Relaxed structures: CoNiAl2

Films of CoNiAl2 were cut with (001) or (100) faces. Each has the bulk's composition, and bare surfaces. The in-plane lattice was held at the bulk's, and all atoms relaxed.

CoNiAl2 (P21), relaxed in WC (SIESTA):
{"group": "P2_1", "cell": {"a": 4.581, "b": 4.575, "c": 4.585, "beta": 90.19}, "sites": [["Al", "2a", 0.1518, 0.6578, 0.5992], ["Al", "2a", 0.3415, 0.3456, 0.0888], ["Co", "2a", 0.1485, 0.8533, 0.1106], ["Ni", "2a", 0.3592, 0.1433, 0.5996]]}

The (001) surface of CoNiAl2 (P21), 13.7 Å film, relaxed in PBEsol (GPAW):
24
Lattice="4.5667 0 0 0 4.5723 0 0 0 25.8994" pbc="T T F"
Al 2.887 1.481 6.478
Co 0.586 1.093 6.767
Al 3.978 3.835 7.741
Ni 1.7 2.961 7.96
Ni 3.879 1.688 8.845
Al 1.542 0.704 8.866
Co 3.017 3.903 10.073
Al 0.739 3.027 10.266
Al 2.981 1.56 11.067
Co 0.659 0.699 11.176
Ni 1.61 2.896 12.515
Al 3.823 3.864 12.474
Al 1.54 0.659 13.425
Ni 3.893 1.627 13.385
Co 2.942 3.824 14.724
Al 0.698 2.963 14.832
Al 3.022 1.496 15.633
Co 0.734 0.62 15.826
Al 3.825 3.819 17.033
Ni 1.595 2.835 17.055
Ni 3.983 1.562 17.939
Al 1.694 0.688 18.159
Co 2.87 3.43 19.133
Al 0.604 3.042 19.422

The (001) surface of CoNiAl2 (P21), 13.7 Å film, relaxed in WC (SIESTA):
24
Lattice="4.5753 0 0 0 4.5815 0 0 0 25.8994" pbc="T T F"
Al 2.869 1.456 6.45
Co 0.567 1.124 6.775
Al 3.998 3.827 7.722
Ni 1.715 2.96 7.962
Ni 3.887 1.682 8.848
Al 1.548 0.696 8.866
Co 3.028 3.905 10.071
Al 0.742 3.024 10.262
Al 2.986 1.559 11.07
Co 0.661 0.694 11.174
Ni 1.616 2.903 12.513
Al 3.835 3.871 12.474
Al 1.547 0.661 13.425
Ni 3.904 1.629 13.386
Co 2.949 3.838 14.726
Al 0.698 2.973 14.83
Al 3.03 1.508 15.637
Co 0.741 0.627 15.828
Al 3.835 3.836 17.033
Ni 1.599 2.85 17.051
Ni 4.002 1.572 17.938
Al 1.711 0.704 18.178
Co 2.855 3.408 19.124
Al 0.581 3.076 19.449

The (100) surface of CoNiAl2 (P21), 13.7 Å film, relaxed in WC (SIESTA):
24
Lattice="4.5753 0 0 0 4.5855 0 0 0 25.406" pbc="T T F"
Al 0.745 0.578 6.596
Ni 1.641 2.89 6.709
Al 3.888 2.758 7.325
Co 3.007 0.502 7.481
Co 0.634 4.122 8.82
Al 1.588 1.861 8.854
Ni 3.924 1.864 9.747
Al 2.972 4.195 9.691
Al 0.68 0.441 11.141
Ni 1.608 2.784 11.07
Co 2.931 0.536 12.025
Al 3.834 2.775 11.998
Al 1.546 1.876 13.408
Co 0.643 4.115 13.381
Ni 3.896 1.868 14.336
Al 2.967 4.211 14.265
Al 0.685 0.456 15.715
Ni 1.637 2.788 15.659
Co 2.921 0.529 16.586
Al 3.875 2.79 16.552
Co 0.719 4.149 17.925
Al 1.6 1.893 18.081
Ni 3.929 1.762 18.697
Al 3.032 4.073 18.81
